Relaxed structures: InGa2As2Sb

Biaxial strain was applied to InGa2As2Sb in the (001) plane. Positive strain is tensile. Indices refer to the conventional cell of the ordered crystal (Imm2). The atoms and the rest of the lattice relaxed, so that the only stress is the imposed one.

InGa2As2Sb (Imm2), -2% biaxial strain in the (001) plane, relaxed in PBEsol:
{"group": "Imm2", "cell": {"a": 4.107, "b": 12.409, "c": 6.057}, "sites": [["As", "4d", 0, 0.3231, 0.2613], ["Ga", "4d", 0, 0.1775, 0.9896], ["In", "2b", 0, 0.5, 0.0255], ["Sb", "2a", 0, 0, 0.2228]]}

InGa2As2Sb (Imm2), -1% biaxial strain in the (001) plane, relaxed in PBEsol:
{"group": "Imm2", "cell": {"a": 4.149, "b": 12.535, "c": 6.0}, "sites": [["As", "4d", 0, 0.3234, 0.7387], ["Ga", "4d", 0, 0.1775, 0.0103], ["In", "2b", 0, 0.5, 0.9747], ["Sb", "2a", 0, 0, 0.7774]]}

InGa2As2Sb (Imm2), +1% biaxial strain in the (001) plane, relaxed in PBEsol:
{"group": "Imm2", "cell": {"a": 4.232, "b": 12.789, "c": 5.885}, "sites": [["As", "4d", 0, 0.3239, 0.2614], ["Ga", "4d", 0, 0.1774, 0.9901], ["In", "2b", 0, 0.5, 0.0248], ["Sb", "2a", 0, 0, 0.222]]}

InGa2As2Sb (Imm2), +2% biaxial strain in the (001) plane, relaxed in PBEsol:
{"group": "Imm2", "cell": {"a": 4.274, "b": 12.915, "c": 5.826}, "sites": [["As", "4d", 0, 0.3242, 0.7385], ["Ga", "4d", 0, 0.1774, 0.0097], ["In", "2b", 0, 0.5, 0.9754], ["Sb", "2a", 0, 0, 0.7783]]}

InGa2As2Sb (Imm2), +2% biaxial strain in the (001) plane, other dimensions held, relaxed in PBEsol:
{"group": "Imm2", "cell": {"a": 4.274, "b": 12.915, "c": 5.943}, "sites": [["As", "4d", 0, 0.3241, 0.2611], ["Ga", "4d", 0, 0.1774, 0.9906], ["In", "2b", 0, 0.5, 0.024], ["Sb", "2a", 0, 0, 0.2227]]}
